Relaxed structures: RbBrCl2

In RbBrCl2, one Br atom in 8 was replaced by Se or Te. All runs used one cell of 32 atoms, in which the atoms and the lattice relaxed.

RbBrCl2 (P63/mmc), relaxed in PBEsol (VASP):
{"group": "P6_3/mmc", "cell": {"a": 5.312, "c": 14.37}, "sites": [["Br", "2c", "1/3", "2/3", 0.25], ["Cl", "4f", "1/3", "2/3", 0.0834], ["Rb", "2a", 0, 0, 0]]}

Se substituting for Br in RbBrCl2 (P63/mmc), 1 in 8, spin-polarized, relaxed in r2SCAN (VASP):
{"group": "P-6m2", "cell": {"a": 10.681, "c": 14.57}, "sites": [["Br", "1f", "2/3", "1/3", 0.5], ["Br", "3j", 0.5006, 0.0013, 0], ["Br", "3k", 0.1675, 0.335, 0.5], ["Cl", "2g", 0, 0, 0.1654], ["Cl", "2i", "2/3", "1/3", 0.3346], ["Cl", "6n", 0.1675, 0.335, 0.3346], ["Cl", "6n", 0.5006, 0.0012, 0.1654], ["Rb", "2h", "1/3", "2/3", 0.2478], ["Rb", "6n", 0.3327, 0.1664, 0.2511], ["Se", "1a", 0, 0, 0]]}

Se substituting for Br in RbBrCl2 (P63/mmc), 1 in 8, spin-polarized, relaxed in PBEsol (VASP):
{"group": "P-6m2", "cell": {"a": 10.612, "c": 14.391}, "sites": [["Br", "1f", "2/3", "1/3", 0.5], ["Br", "3j", 0.5005, 0.001, 0], ["Br", "3k", 0.1672, 0.3345, 0.5], ["Cl", "2g", 0, 0, 0.1664], ["Cl", "2i", "2/3", "1/3", 0.3336], ["Cl", "6n", 0.1673, 0.3345, 0.3336], ["Cl", "6n", 0.5005, 0.0009, 0.1664], ["Rb", "2h", "1/3", "2/3", 0.2484], ["Rb", "6n", 0.3329, 0.1664, 0.2509], ["Se", "1a", 0, 0, 0]]}

Te substituting for Br in RbBrCl2 (P63/mmc), 1 in 8, spin-polarized, relaxed in r2SCAN (VASP):
{"group": "P-6m2", "cell": {"a": 10.653, "c": 14.694}, "sites": [["Br", "1f", "2/3", "1/3", 0.5], ["Br", "3j", 0.503, 0.006, 0], ["Br", "3k", 0.1708, 0.3417, 0.5], ["Cl", "2g", 0, 0, 0.1755], ["Cl", "2i", "2/3", "1/3", 0.3362], ["Cl", "6n", 0.1707, 0.3413, 0.336], ["Cl", "6n", 0.5029, 0.0059, 0.1641], ["Rb", "2h", "1/3", "2/3", 0.2396], ["Rb", "6n", 0.333, 0.1665, 0.2562], ["Te", "1a", 0, 0, 0]]}

Te substituting for Br in RbBrCl2 (P63/mmc), 1 in 8, spin-polarized, relaxed in PBEsol (VASP):
{"group": "P-6m2", "cell": {"a": 10.592, "c": 14.507}, "sites": [["Br", "1f", "2/3", "1/3", 0.5], ["Br", "3j", 0.5025, 0.0051, 0], ["Br", "3k", 0.1702, 0.3404, 0.5], ["Cl", "2g", 0, 0, 0.1767], ["Cl", "2i", "2/3", "1/3", 0.3351], ["Cl", "6n", 0.17, 0.3401, 0.3349], ["Cl", "6n", 0.5024, 0.0049, 0.1652], ["Rb", "2h", "1/3", "2/3", 0.2412], ["Rb", "6n", 0.3333, 0.1667, 0.2557], ["Te", "1a", 0, 0, 0]]}
